Computed properties of ScIn2Ga3N6 (P31m)

ScIn2Ga3N6 was modelled from InAlN2 (P3m1; itself made from AlN by substitution) by replacing 33.3% of the In by Sc in an ordered pattern, then replacing Al by Ga.

Method
PBEsol: plane-wave DFT (VASP), gave the structure
HSE06: hybrid DFT (VASP), at the PBEsol geometry
MACE-MPA-0: machine-learned potential, relaxed for itself
r2SCAN: meta-GGA DFT (GPAW), at the PBEsol geometry

Computing times, on virtual CPUs of a shared server
Method | k-points | One run
PBEsol (VASP) | 6×6×5 | not given
r2SCAN (GPAW) | 6×6×5 | 15 min on 8 CPUs
HSE06 (VASP) | 3×3×3 | not given
MACE-MPA-0 | n/a | under 1 s on 1 CPU
One run is the wall time to compute the 12-atom cell from scratch, at fixed geometry with those k-points, plus any analysis of its bands, orbitals and charges, which differs between methods.

Properties
Property | Method and value
Band gap (eV) | PBEsol gives 1.46, HSE06 gives 2.61, r2SCAN gives 1.89
Formation energy (eV/atom) | PBEsol gives −0.542, MACE-MPA-0 gives −0.474
Volume per atom (Å³) | PBEsol gives 13.19, MACE-MPA-0 gives 13.56
Bulk modulus (GPa) | MACE-MPA-0 gives 113
Harmonic-mean electron mass (m_e) | PBEsol gives 0.190

In PBEsol the gap is direct; the valence edge is mainly N p; the conduction edge is mainly N s and Ga s.

Stability
At 0 K, MACE-MPA-0 finds no imaginary vibration at the zone centre.

Structure
data_ScIn2Ga3N6
_symmetry_space_group_name_H-M 'P31m'
_symmetry_Int_Tables_number 157
_cell_length_a 5.772
_cell_length_b 5.772
_cell_length_c 5.485
_cell_angle_alpha 90
_cell_angle_beta 90
_cell_angle_gamma 120
loop_
_atom_site_label
_atom_site_fract_x
_atom_site_fract_y
_atom_site_fract_z
N1 0 0 0.1094
N2 0.3333 0.6667 0.1008
N3 0 0.6754 0.6436
Ga1 0 0.6687 0.9952
Sc1 0 0 0.4987
In1 0.3333 0.6667 0.4969

Sc has 4 N at 2.03 to 2.14 Å; In has 4 N at 2.11 to 2.17 Å; Ga has 4 N at 1.93 to 2.01 Å.